Computed properties of Ta2MoAlN2 (P4mm)

The starting structure is that of TaMoN (P4/nmm), with 1/2 of the Mo replaced by Al in one ordered arrangement.

Quantum ESPRESSO relaxed the cell in PBE, with GBRV 1.5 ultrasoft PBE pseudopotentials, cutoffs of 50 Ry for the orbitals and 400 Ry for the density, and Gaussian smearing of 0.1 eV. A copy was also relaxed with the machine-learned potential PET-OMat-S and PBEsol (GPAW).

Computing times, on virtual CPUs of a shared server
Method | k-points | One run
PBE (Quantum ESPRESSO) | 11×11×5 | 1.7 min on 2 CPUs
PBEsol (GPAW) | 11×11×5 | not given
r2SCAN (VASP) | 11×11×5 | not given
PET-OMat-S | n/a | under 1 s on 1 CPU
One run is the wall time to compute the 6-atom cell from scratch, at fixed geometry with those k-points, plus any analysis of its bands, orbitals and charges, which differs between methods.

The density of states is a broadened average over interpolated bands, and can be 20% or more from the value at the Fermi level itself.

The crystal is tetragonal (P4mm). Its primitive cell in extended XYZ format, in Å:
6
Lattice="3.1326 0 0 0 -3.1326 0 0 0 -7.5033" pbc="T T T"
N 0 0 -4.706
N 1.566 -1.566 -2.739
Al 1.566 -1.566 -0.667
Mo 0 0 -6.843
Ta 0 0 -2.563
Ta 1.566 -1.566 -4.992

At 0 K, PET-OMat-S finds it unstable, with imaginary vibration in a supercell of 24 atoms (down to 45i cm⁻¹).

Formation energy (eV/atom): PBE gives −0.614, PET-OMat-S gives −0.681, PBEsol gives −0.734
Volume per atom (Å³): PBE gives 12.27, PET-OMat-S gives 12.31, PBEsol gives 12.03
Bulk modulus (GPa): PET-OMat-S gives 256
Density of states at E_F (states/eV per atom): PBE gives 0.69, PBEsol gives 0.67

It has no band gap in PBE, and the states at the Fermi level are mainly Ta d and Mo d.